Trigonal Sc4RhCu2Sn from first principles

This crystal was derived from Sc4RhCu2Ga (R-3m) by replacing Ga by Sn.

Method
Structure relaxed by r2SCAN in the program VASP. Relaxed separately: PBEsol (VASP) and the machine-learned potential PET-OMat-S.

Computing times, on virtual CPUs of a shared Intel Xeon server
Method | k-points | One run
r2SCAN (VASP) | 10×10×10 | not given
r2SCAN (GPAW) | 10×10×10 | 32 min on 8 CPUs
PBEsol (VASP) | 10×10×10 | not given
PET-OMat-S | n/a | under 1 s on 1 CPU
PBEsol+DMFT (w2dynamics) | 8×8×8 | not given
One run is the wall time to compute the 8-atom cell from scratch, at fixed geometry with those k-points, plus any analysis of its bands, orbitals and charges, which differs between methods. DMFT's k-points and times are for primitive cells, which can have fewer atoms, and one run covers its bands and all the iterations of its loop.

The density of states is a broadened average over interpolated bands, and can be 20% or more from the value at the Fermi level itself.

Structure
data_Sc4RhCu2Sn
_symmetry_space_group_name_H-M 'R-3m'
_symmetry_Int_Tables_number 166
_cell_length_a 4.697
_cell_length_b 4.697
_cell_length_c 23.084
_cell_angle_alpha 90
_cell_angle_beta 90
_cell_angle_gamma 120
loop_
_atom_site_label
_atom_site_fract_x
_atom_site_fract_y
_atom_site_fract_z
Sc1 0 0 0.1165
Sc2 0 0 0.3685
Cu1 0 0 0.2488
Sn1 0 0 0.5
Rh1 0 0 0

Stability
At 0 K, PET-OMat-S finds no imaginary vibration in a supercell of 64 atoms.

Properties
Method | Formation energy (eV/atom) | Volume per atom (Å³) | Bulk modulus (GPa) | Density of states at E_F (states/eV per atom)
r2SCAN | −0.581 | 18.38 | n/a | 0.68
PBEsol | −0.557 | 17.82 | n/a | 0.76
PET-OMat-S | −0.552 | 18.55 | 89 | n/a

It has no band gap in r2SCAN. Dynamical mean-field theory (PBEsol+DMFT in w2dynamics; U = 4.5 eV and J = 0.67 eV on Rh d) describes the paramagnet at 600 K. Such results depend on U and J. The paramagnet is a Fermi liquid. It has a mass enhancement of 1.0 and no large unscreened d moment.